Relaxed structures: LuCuSi

In LuCuSi, one Lu atom in 8 was replaced by Ca, Y or La. All runs used one cell of 24 atoms, in which the atoms and the lattice relaxed.

LuCuSi (P63/mmc), relaxed in HSE06:
{"group": "P6_3/mmc", "cell": {"a": 4.117, "c": 7.25}, "sites": [["Cu", "2c", "1/3", "2/3", 0.25], ["Lu", "2a", 0, 0, 0], ["Si", "2d", "1/3", "2/3", 0.75]]}

Ca substituting for Lu in LuCuSi (P63/mmc), 1 in 8, relaxed in r2SCAN:
{"group": "P-3m1", "cell": {"a": 8.138, "c": 7.373}, "sites": [["Ca", "1a", 0, 0, 0], ["Cu", "2d", "1/3", "2/3", 0.2524], ["Cu", "6i", 0.1671, 0.3343, 0.7445], ["Lu", "1b", 0, 0, 0.5], ["Lu", "3e", 0, 0.5, 0], ["Lu", "3f", 0, 0.5, 0.5], ["Si", "2d", "1/3", "2/3", 0.7571], ["Si", "6i", 0.168, 0.336, 0.258]]}

Ca substituting for Lu in LuCuSi (P63/mmc), 1 in 8, relaxed in PBEsol:
{"group": "P-3m1", "cell": {"a": 8.129, "c": 7.176}, "sites": [["Ca", "1a", 0, 0, 0], ["Cu", "2d", "1/3", "2/3", 0.7498], ["Cu", "6i", 0.1671, 0.3342, 0.2565], ["Lu", "1b", 0, 0, 0.5], ["Lu", "3e", 0, 0.5, 0], ["Lu", "3f", 0, 0.5, 0.5], ["Si", "2d", "1/3", "2/3", 0.2432], ["Si", "6i", 0.168, 0.336, 0.7416]]}

Ca substituting for Lu in LuCuSi (P63/mmc), 1 in 8, relaxed in HSE06:
{"group": "P-3m1", "cell": {"a": 8.229, "c": 7.364}, "sites": [["Ca", "1a", 0, 0, 0], ["Cu", "2d", "1/3", "2/3", 0.2519], ["Cu", "6i", 0.1669, 0.3339, 0.745], ["Lu", "1b", 0, 0, 0.5], ["Lu", "3e", 0, 0.5, 0], ["Lu", "3f", 0, 0.5, 0.5], ["Si", "2d", "1/3", "2/3", 0.7576], ["Si", "6i", 0.1681, 0.3362, 0.2585]]}

Y substituting for Lu in LuCuSi (P63/mmc), 1 in 8, relaxed in r2SCAN:
{"group": "P-3m1", "cell": {"a": 8.136, "c": 7.335}, "sites": [["Cu", "2d", "1/3", "2/3", 0.7504], ["Cu", "6i", 0.1671, 0.3343, 0.2544], ["Lu", "1b", 0, 0, 0.5], ["Lu", "3e", 0, 0.5, 0], ["Lu", "3f", 0, 0.5, 0.5], ["Si", "2d", "1/3", "2/3", 0.2485], ["Si", "6i", 0.1673, 0.3347, 0.7468], ["Y", "1a", 0, 0, 0]]}

Y substituting for Lu in LuCuSi (P63/mmc), 1 in 8, relaxed in PBEsol:
{"group": "P-3m1", "cell": {"a": 8.12, "c": 7.159}, "sites": [["Cu", "2d", "1/3", "2/3", 0.7513], ["Cu", "6i", 0.1671, 0.3342, 0.255], ["Lu", "1b", 0, 0, 0.5], ["Lu", "3e", 0, 0.5, 0], ["Lu", "3f", 0, 0.5, 0.5], ["Si", "2d", "1/3", "2/3", 0.2477], ["Si", "6i", 0.1673, 0.3346, 0.7469], ["Y", "1a", 0, 0, 0]]}

Y substituting for Lu in LuCuSi (P63/mmc), 1 in 8, relaxed in HSE06:
{"group": "P-3m1", "cell": {"a": 8.242, "c": 7.283}, "sites": [["Cu", "2d", "1/3", "2/3", 0.2497], ["Cu", "6i", 0.1671, 0.3341, 0.7464], ["Lu", "1b", 0, 0, 0.5], ["Lu", "3e", 0, 0.5, 0], ["Lu", "3f", 0, 0.5, 0.5], ["Si", "2d", "1/3", "2/3", 0.7514], ["Si", "6i", 0.1672, 0.3343, 0.2521], ["Y", "1a", 0, 0, 0]]}

La substituting for Lu in LuCuSi (P63/mmc), 1 in 8, relaxed in r2SCAN:
{"group": "P-3m1", "cell": {"a": 8.172, "c": 7.417}, "sites": [["Cu", "2d", "1/3", "2/3", 0.2502], ["Cu", "6i", 0.1681, 0.3363, 0.7359], ["La", "1a", 0, 0, 0], ["Lu", "1b", 0, 0, 0.5], ["Lu", "3e", 0, 0.5, 0], ["Lu", "3f", 0, 0.5, 0.5], ["Si", "2d", "1/3", "2/3", 0.7593], ["Si", "6i", 0.1691, 0.3381, 0.2619]]}

La substituting for Lu in LuCuSi (P63/mmc), 1 in 8, relaxed in PBEsol:
{"group": "P-3m1", "cell": {"a": 8.158, "c": 7.225}, "sites": [["Cu", "2d", "1/3", "2/3", 0.7534], ["Cu", "6i", 0.1682, 0.3364, 0.2671], ["La", "1a", 0, 0, 0], ["Lu", "1b", 0, 0, 0.5], ["Lu", "3e", 0, 0.5, 0], ["Lu", "3f", 0, 0.5, 0.5], ["Si", "2d", "1/3", "2/3", 0.2389], ["Si", "6i", 0.1689, 0.3378, 0.7363]]}

La substituting for Lu in LuCuSi (P63/mmc), 1 in 8, relaxed in HSE06:
{"group": "P-3m1", "cell": {"a": 8.275, "c": 7.371}, "sites": [["Cu", "2d", "1/3", "2/3", 0.251], ["Cu", "6i", 0.1681, 0.3363, 0.736], ["La", "1a", 0, 0, 0], ["Lu", "1b", 0, 0, 0.5], ["Lu", "3e", 0, 0.5, 0], ["Lu", "3f", 0, 0.5, 0.5], ["Si", "2d", "1/3", "2/3", 0.7588], ["Si", "6i", 0.1688, 0.3376, 0.2606]]}
